Crystal record: FeIn2O4 (Imma)

The starting structure is that of NiGa2O4 (Imma), with Ni replaced by Fe, and Ga replaced by In.

Method
VASP relaxed the atoms and the lattice in PBE+U, with PBE PAW potentials (O, Fe_pv, In_d), a 520 eV cutoff, Gaussian smearing of 0.05 eV, U = 5.3 eV on Fe d and 5×5×5 k-points along the computed cell's own vectors. r2SCAN was run once at that geometry, with no U, from the same starting spins. The spins are collinear and spin–orbit coupling is left out, so no moment has an orbital part. An atom's moment is the part within a sphere round it, so the atoms' moments needn't add up to the cell's. In a test, such moments on V to Ni lay typically 0.2 to 0.4 μB from measured ordered moments. In a test, a search of spin orders like the one below ended with antiparallel spins for three in four known antiferromagnets, and with parallel ones for seven in eight ferromagnets.

Computing times, on virtual CPUs of a shared Intel Xeon server
Method | k-points | Work | Runs | Total CPU time
PBE+U (VASP) | 5×5×5 | 1 cell of 14 atoms, relaxed | 9 | 35 h
r2SCAN (VASP) | 5×5×5 | 1 cell of 14 atoms, fixed geometry | 1 | 68 min
A total includes any relaxation, mostly from another method's geometry, and further runs for band edges, spin states, other properties or references, whose cells and meshes can differ.

In a metal, r2SCAN tends to overstate moments. The PBE+U formation energy is against the pure elements, each relaxed by the same method but with no U on Fe. It includes the fitted corrections of Wang et al. (2021) that the Materials Project uses: −0.687 eV for each O and −2.256 eV for each Fe. In a test on known compounds, such values lay typically 0.05 eV per atom from measured enthalpies, and over 0.18 in one case of ten. It doesn't show whether the crystal is stable against other compounds.

Results
Net spin moment of the 14-atom cell: PBE+U gives 0.00 μB, r2SCAN gives 0.00 μB
Formation energy: PBE+U gives −1.831 eV/atom
Volume: PBE+U gives 13.33 Å³ per atom

In PBE+U the state given has antiparallel spins that cancel, and no gap or one of under 0.1 eV. Its spins started with sizes of 5 μB on Fe. The crystal was first relaxed from a start with parallel spins, and two other patterns of signs were then tried at that geometry. The lower lay 4 meV per atom of Fe below the first state, so it was relaxed in its turn and is the one given. The first had parallel spins, with a net moment of 8.02 μB for this cell. So small a difference leaves the true order open. The relaxation kept the symmetry of the atoms and their starting spins. Any distortions of under 0.02 Å were then averaged out.

Structure
The crystal is orthorhombic (Imma). Its 14-atom cell in fractional coordinates:
a, b, c = 6.423, 6.423, 6.423 Å; α, β, γ = 121.27°, 119.17°, 89.63°
O 0.7791 0.2597 0.5194
O 0.2403 0.2597 0.9806
O 0.7597 0.7403 0.0194
O 0.2209 0.7403 0.4806
O 0.2416 0.727 0.9854
O 0.2416 0.2562 0.5146
O 0.7584 0.7438 0.4854
O 0.7584 0.273 0.0146
Fe 0 0.5 0
Fe 0 0 0.5
In 0.6175 0.8675 0.75
In 0.3825 0.1325 0.25
In 0 0.5 0.5
In 0.5 0.5 0

Spin moments in μB, in the same order of atoms:
PBE+U: 0.00 0.00 0.00 0.00 0.02 −0.02 −0.02 0.02 3.74 −3.74 0.00 0.00 0.00 0.00
r2SCAN: 0.00 0.00 0.00 0.00 0.04 −0.04 −0.04 0.04 3.73 −3.72 0.00 0.00 0.00 0.00